Relaxed structures: AlB3N3As

In AlB3N3As, every Al atom was replaced by Ga or In. Each began in the structure of AlB3N3As, and the atoms and the lattice relaxed within its symmetry.

GaB3N3As (Pmm2), unstable to distortion according to a learned potential, relaxed in PBE+D3(BJ) (VASP):
{"group": "Pmm2", "cell": {"a": 2.59, "b": 6.762, "c": 8.146}, "sites": [["As", "1c", 0.5, 0, 0.7599], ["B", "1b", 0, 0.5, 0.001], ["B", "1c", 0.5, 0, 0.5014], ["B", "1d", 0.5, 0.5, 0.5658], ["Ga", "1a", 0, 0, 0.18], ["N", "1a", 0, 0, 0.4206], ["N", "1b", 0, 0.5, 0.5634], ["N", "1d", 0.5, 0.5, 0.0079]]}

InB3N3As (Pmm2), unstable to distortion according to a learned potential, relaxed in PBE+D3(BJ) (VASP):
{"group": "Pmm2", "cell": {"a": 2.61, "b": 6.81, "c": 8.401}, "sites": [["As", "1c", 0.5, 0, 0.7621], ["B", "1b", 0, 0.5, 0.9827], ["B", "1c", 0.5, 0, 0.5099], ["B", "1d", 0.5, 0.5, 0.5748], ["In", "1a", 0, 0, 0.1717], ["N", "1a", 0, 0, 0.435], ["N", "1b", 0, 0.5, 0.5734], ["N", "1d", 0.5, 0.5, 0.9904]]}
